Computed properties of LuRu2B2 (I4/mmm)

This crystal was modelled from TbFe2B2 (I4/mmm) by replacing Fe by Ru, then replacing Tb by Lu.

Structure relaxed by PBEsol in our DFT code. Relaxed separately: the hybrid HSE06 (our DFT code), the machine-learned potential SevenNet-l3i5 and OFR2 (VASP).

Computing times, on virtual CPUs of a shared AMD EPYC server
Method | k-points | One run
PBEsol (our DFT code) | 10×10×10 | 27 s on 1 CPU
OFR2 (VASP) | 10×10×10 | not given
MS1 (VASP) | 10×10×10 | not given
r2SCAN (VASP) | 10×10×10 | not given
HSE06 (our DFT code) | 8×8×8 | 1.7 min on 4 CPUs
SevenNet-l3i5 | n/a | under 1 s on 1 CPU
PBEsol+DMFT (w2dynamics) | 14×14×14 | not given
One run is the wall time to compute the 5-atom cell from scratch, at fixed geometry with those k-points, plus any analysis of its bands, orbitals and charges, which differs between methods. DMFT's k-points and times are for primitive cells, which can have fewer atoms, and one run covers its bands and all the iterations of its loop.

HSE06 tends to make a metal's bands too wide and its moments too large, so a GGA is often nearer to measurement. OFR2 is an orbital-free form of r2SCAN, made for metals, which takes the density's Laplacian in place of the kinetic energy density. The density of states is a broadened average over interpolated bands, and can be 20% or more from the value at the Fermi level itself. A review of the runs doubts the highest phonon at Γ, volume per atom, bulk modulus and shear modulus from SevenNet-l3i5, as this method may have relaxed the cell to another structure than the given one.

The crystal is tetragonal (I4/mmm). Its primitive cell in POSCAR format:
LuRu2B2
1.0
-2.7448 0 2.7448
-2.7448 0 -2.7448
0 -4.4946 2.7448
B Ru Lu
2 2 1
Direct
0.3413 0.6587 0.3174
0.6587 0.3413 0.6826
0.75 0.75 0.5
0.25 0.25 0.5
0 0 0

Formation energy (eV/atom): PBEsol gives −0.444, HSE06 gives −0.616, SevenNet-l3i5 gives −0.543, OFR2 gives −0.484
Volume per atom (Å³): PBEsol gives 13.54, HSE06 gives 14.25, SevenNet-l3i5 gives 12.59, OFR2 gives 14.00
Bulk modulus (GPa): PBEsol gives 63, SevenNet-l3i5 gives 194
Density of states at E_F (states/eV per atom): PBEsol gives 0.59, HSE06 gives 0.21, OFR2 gives 0.42
Shear modulus (GPa): PBEsol gives 57, SevenNet-l3i5 gives 80
Debye temperature from elasticity (K): PBEsol gives 331, SevenNet-l3i5 gives 396
Highest phonon at Γ (cm⁻¹): PBEsol gives 569, SevenNet-l3i5 gives 580

It has no band gap in PBEsol, and the states at the Fermi level are mainly Ru d. It has none in HSE06 either. Dynamical mean-field theory (PBEsol+DMFT in w2dynamics; U = 4.7 eV and J = 0.62 eV on Ru d; no 4f states) describes the paramagnet at 600 K. Such results depend on U and J. The paramagnet is a Fermi liquid. It has a mass enhancement of 1.1 and no large unscreened d moment.

At 0 K, PBEsol finds no imaginary vibration at the zone centre.